Relaxed structures: SrScAgSSe2

One point defect at a time was put into SrScAgSSe2: Se vacancy; Li interstitial. The perfect cell has 36 atoms. Its lattice was held, and the atoms relaxed.

SrScAgSSe2 (Cmcm), relaxed in r2SCAN+D3(BJ):
{"group": "Cmcm", "cell": {"a": 4.025, "b": 13.347, "c": 10.077}, "sites": [["Ag", "4c", 0, 0.4719, 0.25], ["S", "4c", 0, 0.0809, 0.25], ["Sc", "4a", 0, 0, 0], ["Se", "8f", 0, 0.3607, 0.0438], ["Sr", "4c", 0, 0.2549, 0.75]]}

A neutral Se vacancy in SrScAgSSe2 (Cmcm), 36-atom cell, relaxed in r2SCAN:
35
Lattice="6.0774 6.7322 0 -6.0774 6.7322 0 0 0 10.1523" pbc="T T T"
Sc -0.044 0.058 0.006
Sc 2.026 6.734 0.023
Sc -1.981 6.79 0.006
Se 0.025 4.878 0.514
Se 4.027 4.878 0.514
Ag -4.052 5.843 1.831
S 0.095 1.019 2.556
Sr -1.973 3.259 2.58
Sr 2.026 3.299 2.558
Ag -0.008 6.404 2.571
Ag 4.06 6.404 2.571
S -2.121 7.751 2.556
S 2.026 7.847 2.58
Sr -0.053 9.992 2.58
Se -4.052 4.998 4.48
Se -0.023 4.925 4.675
Se 4.075 4.925 4.675
Sc 0.05 0.095 4.925
Sc -2.076 6.827 4.925
Sc 2.026 6.752 5.101
Se -4.052 8.64 5.556
Se -0.02 8.615 5.555
Se 4.072 8.615 5.555
Sr 2.026 10.125 7.514
S 2.026 5.744 7.647
Ag -4.052 7.063 7.571
Ag -0.136 7.087 7.616
Ag 4.187 7.087 7.616
Sr 0.018 3.478 7.673
Sr -2.044 10.21 7.673
S -2.081 5.563 7.87
S 0.055 12.295 7.87
Se -4.052 8.593 9.688
Se 0.038 8.627 9.719
Se 4.014 8.627 9.719

A neutral Se vacancy in SrScAgSSe2 (Cmcm), 36-atom cell, relaxed in PBEsol:
35
Lattice="5.9928 6.6286 0 -5.9928 6.6286 0 0 0 9.9968" pbc="T T T"
Sc -0.061 0.085 0.011
Sc 1.998 6.634 0.037
Sc -1.936 6.713 0.011
Se 0.013 4.788 0.481
Se 3.982 4.788 0.481
Ag -3.995 5.784 1.829
S 0.104 0.976 2.528
Sr -1.942 3.214 2.531
Sr 1.998 3.242 2.532
Ag -0.01 6.297 2.535
Ag 4.005 6.297 2.535
S -2.101 7.604 2.528
S 1.998 7.722 2.524
Sr -0.056 9.842 2.531
Se -3.995 4.868 4.412
Se -0.005 4.792 4.595
Se 4.001 4.792 4.595
Sc -5.954 6.664 4.934
Sc -2.036 6.664 4.934
Sc 1.998 6.636 5.024
Se -3.995 8.503 5.475
Se -0.018 8.497 5.456
Se 4.013 8.497 5.456
Sr 1.998 10.001 7.39
Sr 0.017 3.406 7.53
S 1.998 5.623 7.522
Ag -3.995 6.975 7.519
Ag -0.066 7.006 7.517
Ag 4.061 7.006 7.517
Sr -2.015 10.035 7.53
S -2.022 5.521 7.65
S 0.025 12.15 7.65
Se -3.995 8.514 9.564
Se 0.039 8.546 9.574
Se 3.956 8.546 9.574

A neutral Se vacancy in SrScAgSSe2 (Cmcm), 36-atom cell, relaxed in r2SCAN+D3(BJ):
35
Lattice="6.0369 6.6735 0 -6.0369 6.6735 0 0 0 10.0772" pbc="T T T"
Sc -0.045 0.066 0.01
Sc -1.967 6.74 0.01
Sc 2.012 6.684 0.033
Se 0.018 4.83 0.493
Se 4.006 4.83 0.493
Ag -4.025 5.779 1.808
S 0.102 0.997 2.544
Sr 2.012 3.27 2.547
S -2.115 7.671 2.544
Sr -1.955 3.234 2.555
Ag -0.011 6.339 2.555
Ag 4.035 6.339 2.555
S 2.012 7.779 2.552
Sr -0.057 9.907 2.555
Se -4.025 4.924 4.446
Se -0.013 4.851 4.641
Se 4.038 4.851 4.641
Sc 0.047 0.062 4.935
Sc -2.059 6.736 4.935
Sc 2.012 6.687 5.067
Se -0.019 8.548 5.503
Se 4.043 8.548 5.503
Se -4.025 8.567 5.513
Ag -4.025 7.026 7.547
Sr 2.012 10.047 7.46
Sr 0.017 3.438 7.603
S 2.012 5.678 7.588
Ag -0.103 7.048 7.573
Ag 4.128 7.048 7.573
Sr -2.029 10.111 7.603
S -2.056 5.536 7.752
S 0.043 12.209 7.752
Se -4.025 8.547 9.634
Se 0.039 8.585 9.655
Se 3.985 8.585 9.655

A neutral Li interstitial in SrScAgSSe2 (Cmcm), 36-atom cell, relaxed in r2SCAN:
37
Lattice="6.0774 6.7322 0 -6.0774 6.7322 0 0 0 10.1523" pbc="T T T"
Se -4.078 4.805 0.508
Se 0.026 4.805 0.508
Se 4.052 4.818 0.476
Sr -2.026 3.267 2.422
Ag -4.008 6.433 2.474
Ag -0.044 6.433 2.474
Ag 4.052 6.387 2.506
S -2.026 7.931 2.511
S 0.009 1.097 2.581
Sr 2.013 3.356 2.558
S 2.016 7.829 2.581
Sr 0.013 10.088 2.558
Se 4.052 4.931 4.631
Se -4.041 4.967 4.591
Se -0.011 4.967 4.591
Sc -2.026 7.068 4.854
Sc 0.006 0.053 5.035
Sc 2.02 6.785 5.035
Se 4.052 8.614 5.576
Se -4.071 8.694 5.573
Se 0.019 8.694 5.573
Li -2.026 4.267 5.676
Ag -3.915 7.032 7.524
Ag -0.137 7.032 7.524
S 1.991 5.659 7.637
Ag 4.052 7.051 7.616
Sr -2.026 10.197 7.638
S 0.034 12.391 7.637
S -2.026 5.426 7.73
Sr 0.104 3.316 7.852
Sr 1.922 10.048 7.852
Se -4.011 8.49 9.682
Se -0.041 8.49 9.682
Se 4.052 8.532 9.721
Sc -2.026 6.612 10.063
Sc 2.025 6.657 10.107
Sc 0 13.389 10.107

A neutral Li interstitial in SrScAgSSe2 (Cmcm), 36-atom cell, relaxed in PBEsol:
37
Lattice="5.9928 6.6286 0 -5.9928 6.6286 0 0 0 9.9968" pbc="T T T"
Se -4.011 4.733 0.475
Se 0.016 4.733 0.475
Se 3.995 4.739 0.459
Sr -1.998 3.237 2.392
S 0.006 1.078 2.518
Sr 1.993 3.295 2.497
Ag -3.965 6.313 2.462
Ag -0.03 6.313 2.462
Ag 3.995 6.28 2.487
S 1.991 7.707 2.518
S -1.998 7.773 2.47
Sr 0.005 9.924 2.497
Se -4.018 4.817 4.523
Se 0.023 4.817 4.523
Se 3.995 4.793 4.559
Sc -1.998 6.914 4.843
Sc 0.005 0.013 4.984
Sc 1.993 6.641 4.984
Se 3.995 8.461 5.469
Se -4.019 8.566 5.472
Se 0.023 8.566 5.472
Li -1.998 4.178 5.571
Ag -3.922 6.954 7.446
Ag -0.073 6.954 7.446
S -1.998 5.426 7.536
S 1.974 5.563 7.504
Ag 3.995 6.95 7.524
Sr -1.998 10.021 7.515
S 0.023 12.192 7.504
Sr 0.092 3.28 7.691
Sr 1.906 9.909 7.691
Se -3.956 8.426 9.55
Se -0.04 8.426 9.55
Se 3.995 8.459 9.569
Sc -1.998 6.556 9.936
Sc 1.998 6.59 9.987
Sc 0 13.219 9.987

A neutral Li interstitial in SrScAgSSe2 (Cmcm), 36-atom cell, relaxed in r2SCAN+D3(BJ):
37
Lattice="6.0369 6.6735 0 -6.0369 6.6735 0 0 0 10.0772" pbc="T T T"
Se -4.047 4.762 0.487
Se 0.022 4.762 0.487
Se 4.025 4.775 0.463
Sr -2.012 3.251 2.411
S 0.009 1.089 2.548
Sr 2.003 3.324 2.527
Ag 4.025 6.321 2.499
Ag -3.986 6.359 2.47
Ag -0.038 6.359 2.47
S -2.012 7.847 2.491
S 2.004 7.762 2.548
Sr 0.01 9.998 2.527
Se -4.026 4.882 4.562
Se 0.001 4.882 4.562
Se 4.025 4.853 4.6
Sc -2.012 6.983 4.849
Sc 0.006 0.029 5.018
Sc 2.006 6.702 5.018
Se 4.025 8.531 5.522
Se -4.047 8.622 5.519
Se 0.022 8.622 5.519
Li -2.012 4.216 5.626
Ag -3.91 6.993 7.486
Ag -0.114 6.993 7.486
S -2.012 5.409 7.636
S 1.981 5.606 7.57
Ag 4.025 6.998 7.573
Sr -2.012 10.1 7.579
S 0.032 12.28 7.57
Sr 0.099 3.293 7.766
Sr 1.913 9.966 7.766
Se -3.984 8.452 9.621
Se -0.04 8.452 9.621
Se 4.025 8.491 9.649
Sc -2.012 6.576 10.007
Sc 2.012 6.623 10.056
Sc 0.001 13.296 10.056
